Relaxed structures: Hf2Ta6SiGe3

In Hf2Ta6SiGe3, every Ta atom was replaced by Ti or V. Each began in the structure of Hf2Ta6SiGe3, and the atoms and the lattice relaxed within its symmetry.

Hf2Ta6SiGe3 (C2), relaxed in OFR2 (VASP):
{"group": "C2", "cell": {"a": 8.892, "b": 8.795, "c": 5.171, "beta": 90.03}, "sites": [["Ge", "2a", 0, 0.3421, 0], ["Ge", "2a", 0, 0.8432, 0], ["Ge", "2b", 0, 0.8423, 0.5], ["Hf", "4c", 0.2479, 0.2483, 0.2512], ["Si", "2b", 0, 0.3427, 0.5], ["Ta", "4c", 0.0916, 0.0952, 0.7459], ["Ta", "4c", 0.0919, 0.5887, 0.2525], ["Ta", "4c", 0.2463, 0.427, 0.7462]]}

Hf2Ti6SiGe3 (C2), relaxed in PBEsol (VASP):
{"group": "C2", "cell": {"a": 8.912, "b": 8.709, "c": 5.077, "beta": 90.03}, "sites": [["Ge", "2a", 0, 0.1553, 0], ["Ge", "2a", 0, 0.6554, 0], ["Ge", "2b", 0, 0.1556, 0.5], ["Hf", "4c", 0.2489, 0.7591, 0.7474], ["Si", "2b", 0, 0.6558, 0.5], ["Ti", "4c", 0.0986, 0.9066, 0.255], ["Ti", "4c", 0.0987, 0.4094, 0.7452], ["Ti", "4c", 0.2485, 0.5695, 0.2548]]}

Hf2V6SiGe3 (C2), relaxed in OFR2 (VASP):
{"group": "C2", "cell": {"a": 8.561, "b": 8.202, "c": 5.093, "beta": 90.03}, "sites": [["Ge", "2a", 0, 0.3501, 0], ["Ge", "2a", 0, 0.8515, 0], ["Ge", "2b", 0, 0.8507, 0.5], ["Hf", "4c", 0.2487, 0.2359, 0.251], ["Si", "2b", 0, 0.3496, 0.5], ["V", "4c", 0.1065, 0.5935, 0.2535], ["V", "4c", 0.1079, 0.0996, 0.7454], ["V", "4c", 0.2467, 0.4144, 0.7454]]}

Hf2V6SiGe3 (C2), held on the lattice of Hf2Ta6SiGe3, relaxed in r2SCAN (VASP):
{"group": "C2", "cell": {"a": 8.936, "b": 8.838, "c": 5.187, "beta": 90.04}, "sites": [["Ge", "2a", 0, 0.3493, 0], ["Ge", "2a", 0, 0.8502, 0], ["Ge", "2b", 0, 0.8494, 0.5], ["Hf", "4c", 0.2486, 0.2384, 0.251], ["Si", "2b", 0, 0.3483, 0.5], ["V", "4c", 0.1099, 0.0999, 0.7443], ["V", "4c", 0.1118, 0.5911, 0.2545], ["V", "4c", 0.2456, 0.4163, 0.7431]]}

Hf2V6SiGe3 (C2), held on the lattice of Hf2Ta6SiGe3, relaxed in PBEsol (VASP):
{"group": "C2", "cell": {"a": 8.884, "b": 8.782, "c": 5.169, "beta": 90.03}, "sites": [["Ge", "2a", 0, 0.3497, 0], ["Ge", "2a", 0, 0.8508, 0], ["Ge", "2b", 0, 0.85, 0.5], ["Hf", "4c", 0.2486, 0.2368, 0.2511], ["Si", "2b", 0, 0.349, 0.5], ["V", "4c", 0.1099, 0.1001, 0.7443], ["V", "4c", 0.1103, 0.5916, 0.2545], ["V", "4c", 0.246, 0.416, 0.7434]]}
